Relaxed structures: GaAlP2

One point defect at a time was put into GaAlP2: Ga-on-P antisite (next to 1 Al and 3 Ga); Ga vacancy; Al-on-Ga antisite. The perfect cell has 28 atoms. Its lattice was held, and the atoms relaxed.

A neutral Ga-on-P antisite (next to 1 Al and 3 Ga) in GaAlP2 (R3m), 28-atom cell, spin-polarized, relaxed in PBEsol (VASP):
{"group": "R3", "cell": {"a": 10.205, "c": 18.896}, "sites": [["Al", "3a", 0, 0, 0.0066], ["Al", "9b", 0.048, 0.237, 0.6671], ["Al", "9b", 0.1432, 0.7136, 0.999], ["Ga", "3a", 0, 0, 0.4994], ["Ga", "3a", 0, 0, 0.8722], ["Ga", "9b", 0.0443, 0.2379, 0.1668], ["Ga", "9b", 0.1369, 0.7167, 0.5001], ["P", "3a", 0, 0, 0.3749], ["P", "9b", 0.0454, 0.235, 0.5419], ["P", "9b", 0.0482, 0.2406, 0.0418], ["P", "9b", 0.1421, 0.7152, 0.3748], ["P", "9b", 0.1424, 0.7102, 0.874]]}

A neutral Al-on-Ga antisite in GaAlP2 (R3m), 28-atom cell, relaxed in PBEsol (VASP):
{"group": "R3", "cell": {"a": 10.205, "c": 18.896}, "sites": [["Al", "3a", 0, 0, 0.2859], ["Al", "3a", 0, 0, 0.7856], ["Al", "9b", 0.0477, 0.2383, 0.9525], ["Al", "9b", 0.1427, 0.7144, 0.2858], ["Ga", "9b", 0.0474, 0.2378, 0.4524], ["Ga", "9b", 0.1429, 0.7141, 0.7856], ["P", "3a", 0, 0, 0.1606], ["P", "3a", 0, 0, 0.6605], ["P", "9b", 0.0476, 0.238, 0.3276], ["P", "9b", 0.0478, 0.2387, 0.8273], ["P", "9b", 0.1426, 0.7141, 0.1606], ["P", "9b", 0.1429, 0.7143, 0.6607]]}
